Computed properties of HfZrFeAl (F-43m)

This crystal was derived from HfZrNiAl (F-43m; itself made from Zr2TiAl by substitution) by replacing Ni by Fe.

We optimised the atoms and lattice with plane-wave PBEsol in GPAW, keeping the symmetry. For comparison we relaxed it with the machine-learned potential PET-OMat-S and PBE (VASP).

Computing times, on virtual CPUs of a shared server
Method | k-points | One run
PBEsol (GPAW) | 10×10×10 | 82 s on 2 CPUs
PBE (VASP) | 10×10×10 | not given
r2SCAN (VASP) | 10×10×10 | not given
PET-OMat-S | n/a | under 1 s on 1 CPU
One run is the wall time to compute the 4-atom cell from scratch, at fixed geometry with those k-points, plus any analysis of its bands, orbitals and charges, which differs between methods.

A machine-learned potential finds that this structure, once disturbed, distorts and gains at least 278 meV per atom. The density of states is a broadened average over interpolated bands, and can be 20% or more from the value at the Fermi level itself. The properties listed below are for a state with no moment on Fe. The Fermi velocity is from interpolated bands, which at times puts it 10 to 20% too low.

The crystal is cubic (F-43m). Its primitive cell in POSCAR format:
HfZrFeAl
1.0
0 3.2014 3.2014
3.2014 0 3.2014
3.2014 3.2014 0
Al Fe Zr Hf
1 1 1 1
Direct
0 0 0
0.75 0.75 0.75
0.25 0.25 0.25
0.5 0.5 0.5

Property | Method and value
Formation energy (eV/atom) | PBEsol gives −0.016, PET-OMat-S gives 0.020, PBE gives 0.018
Volume per atom (Å³) | PBEsol gives 16.41, PET-OMat-S gives 17.03, PBE gives 16.96
Density of states at E_F (states/eV per atom) | PBEsol gives 1.32, PBE gives 1.37
Mean Fermi velocity (10⁵ m/s) | PBEsol gives 1.9, PBE gives 1.9

It has no band gap in PBEsol, and the states at the Fermi level are mainly Zr d and Fe d.

At 0 K, PET-OMat-S finds almost no stiffness against one strain.